AsSb3Se2Te4 (Pm)

This crystal was modelled from BiSb3Se2Te4 (Pm; itself made from Sb2Te3 by substitution) by replacing Bi by As.

Method
The geometry is from PBE+D3(BJ) (VASP, 450 eV cutoff) under symmetry constraints. Single-point runs followed with the hybrid HSE06@PBE (GPAW). Values from the machine-learned potential PET-OMat-S+D3(BJ) follow a separate relaxation.

Computing times, on virtual CPUs of a shared server
Method | k-points | One run
PBE+D3(BJ) (VASP) | 3×6×3 | not given
HSE06@PBE (GPAW) | 2×3×2 | 2.1 min on 2 CPUs
PET-OMat-S+D3(BJ) | n/a | under 1 s on 1 CPU
One run is the wall time to compute the 10-atom cell from scratch, at fixed geometry with those k-points, plus any analysis of its bands, orbitals and charges, which differs between methods.

Spin-orbit coupling is left out of the properties listed below, though the crystal holds Te.

Structure
data_AsSb3Se2Te4
_symmetry_space_group_name_H-M 'Pm'
_symmetry_Int_Tables_number 6
_cell_length_a 7.169
_cell_length_b 4.135
_cell_length_c 9.903
_cell_angle_alpha 90
_cell_angle_beta 103.89
_cell_angle_gamma 90
loop_
_atom_site_label
_atom_site_fract_x
_atom_site_fract_y
_atom_site_fract_z
Se1 0.8005 0 0.3533
Se2 0.2642 0.5 0.3611
Sb1 0.598 0 0.7895
Sb2 0.4015 0 0.2066
Sb3 0.1055 0.5 0.8101
Te1 0.2013 0 0.6208
Te2 0.995 0 0.021
Te3 0.7079 0.5 0.6094
Te4 0.5112 0.5 0.0114
As1 0.9149 0.5 0.2169

Stability
At 0 K, PET-OMat-S+D3(BJ) finds a vibration that is very soft or unstable.

Properties
Band gap (eV): PBE+D3(BJ) gives 0.20, HSE06@PBE gives 0.44
Formation energy (eV/atom): PBE+D3(BJ) gives −0.118, PET-OMat-S+D3(BJ) gives −0.116
Volume per atom (Å³): PBE+D3(BJ) gives 28.50, PET-OMat-S+D3(BJ) gives 28.79

The PBE+D3(BJ) gap is so narrow that the bands may be crossed or inverted.